Magnetic moments of Lu2NiSi4O12 (C2/m)

The starting structure is that of Tb2CuGe4O12 (P-1), with Cu replaced by Ni, Tb replaced by Lu, and Ge replaced by Si. With the Lu_3 pseudopotential, Lu's bonds to O and F come out up to about 1% shorter than in all-electron runs with the same functional, and volumes up to 4% smaller.

VASP relaxed the atoms and the lattice in PBE+U, with PBE PAW potentials (O, Si, Ni_pv, Lu_3), a 520 eV cutoff, Gaussian smearing of 0.05 eV, U = 6.2 eV on Ni d and 5×4×4 k-points along the computed cell's own vectors. r2SCAN was run once at that geometry, with no U, from the same starting spins. The spins are collinear and spin–orbit coupling is left out, so no moment has an orbital part. An atom's moment is the part within a sphere round it, so the atoms' moments needn't add up to the cell's. In a test, such moments on V to Ni lay typically 0.2 to 0.4 μB from measured ordered moments.

Computing times, on virtual CPUs of a shared server
Method | k-points | Work | Runs | Total CPU time
PBE+U (VASP) | 5×4×4 | 1 cell of 19 atoms, relaxed | 2 | 39 min
r2SCAN (VASP) | 5×4×4 | 1 cell of 19 atoms, fixed geometry | 1 | 38 min
A total includes any relaxation, mostly from another method's geometry, and further runs for band edges, spin states, other properties or references, whose cells and meshes can differ.

The PBE+U formation energy is against the pure elements, each relaxed by the same method but with no U on Ni. It includes the fitted corrections of Wang et al. (2021) that the Materials Project uses: −0.687 eV for each O and −2.541 eV for each Ni. In a test on known compounds, such values lay typically 0.05 eV per atom from measured enthalpies, and over 0.18 in one case of ten. It doesn't show whether the crystal is stable against other compounds.

The crystal is monoclinic, C2/m (No. 12), with a = 6.891 Å, b = 14.410 Å, c = 4.783 Å, β = 101.5°. These and the sites are of the conventional cell, and the computed one has 19 atoms.

Element | Site | Position | Spin moment in PBE+U (μB) | Spin moment in r2SCAN (μB)
O | 8j | 0.2412, 0.3118, 0.2133 | 0.00 | 0.00
O | 4h | 0, 0.3894, 1/2 | 0.00 | 0.00
O | 4i | 0.2599, 0, 0.7348 | 0.02 | 0.03
O | 8j | 0.1180, 0.1036, 0.2728 | 0.02 | 0.04
Si | 8j | 0.2782, 0.1021, 0.5720 | 0.00 | 0.00
Ni | 2a | 0, 0, 0 | 1.82 | 1.73
Lu | 4g | 0, 0.2184, 0 | 0.00 | 0.00

Property | Method and value
Net spin moment of the 19-atom cell | PBE+U gives 2.00 μB, r2SCAN gives 2.00 μB
Formation energy | PBE+U gives −3.314 eV/atom
Volume | PBE+U gives 12.25 Å³ per atom

In PBE+U the state given has parallel spins, and a gap at the computed k-points. Its spins started with sizes of 3 μB on Ni. The crystal was relaxed from a start with parallel spins. No other order was tried, so the true one is left open. The relaxation kept the symmetry of the atoms and their starting spins. Any distortions of under 0.02 Å were then averaged out. The crystal started in the space group P-1 and ended in C2/m.